Crystal record: Ba3Sr3Mg3Zn2HgN3 (Pmmm)

Ba3Sr3Mg3Zn2HgN3 was modelled from Ba2CoZnN (P4/mmm) by replacing Co by Mg, then making a 3 + 3 superlattice of Ba and Sr (100) planes (on the ordered crystal's own axes), then replacing 33.3% of the Zn by Hg in an ordered pattern.

The geometry is from PBEsol (420 eV cutoff) under symmetry constraints. Values from the hybrid HSE06, the machine-learned potential PET-OMat-S and r2SCAN follow a separate relaxation.

Computing times, on virtual CPUs of a shared AMD EPYC server
Method | k-points | One run
PBEsol | 8×6×2 | 78 s on 1 CPU
r2SCAN | 8×6×2 | 1.9 min on 1 CPU
HSE06 | 8×6×2 | 87 s on 8 CPUs
PET-OMat-S | n/a | under 1 s on 1 CPU
One run is the wall time to compute the 15-atom cell from scratch, at fixed geometry with those k-points, plus any analysis of its bands, orbitals and charges, which differs between methods.

HSE06 tends to make a metal's bands too wide and its moments too large, so a GGA is often nearer to measurement. The density of states is a broadened average over interpolated bands, and can be 20% or more from the value at the Fermi level itself.

The crystal is orthorhombic, Pmmm (No. 47), with a = 4.135 Å, b = 5.462 Å, c = 16.647 Å. Its sites are N 2s (1/2, 0, 0.3414), 1b (1/2, 0, 0); Mg 2q (0, 0, 0.3421), 1a (0, 0, 0); Hg 1g (0, 1/2, 1/2); Zn 2r (0, 1/2, 0.1734); Sr 2t (1/2, 1/2, 0.3376), 1d (1/2, 0, 1/2); Ba 1f (1/2, 1/2, 0), 2s (1/2, 0, 0.1707).

Property | PBEsol | HSE06 | PET-OMat-S | r2SCAN
Formation energy (eV/atom) | −0.376 | −0.291 | −0.345 | −0.398
Volume per atom (Å³) | 25.06 | 26.15 | 26.70 | 25.98
Bulk modulus (GPa) | 43 | n/a | n/a | n/a
Density of states within 0.4 eV of E_F (states/eV per atom) | 0.64 | 0.57 | n/a | 0.63
Shear modulus (GPa) | 25 | n/a | n/a | n/a
Debye temperature from elasticity (K) | 254 | n/a | n/a | n/a

It has no band gap in PBEsol. It has none in HSE06 either.

At 0 K, PBEsol finds a vibration that is very soft or unstable.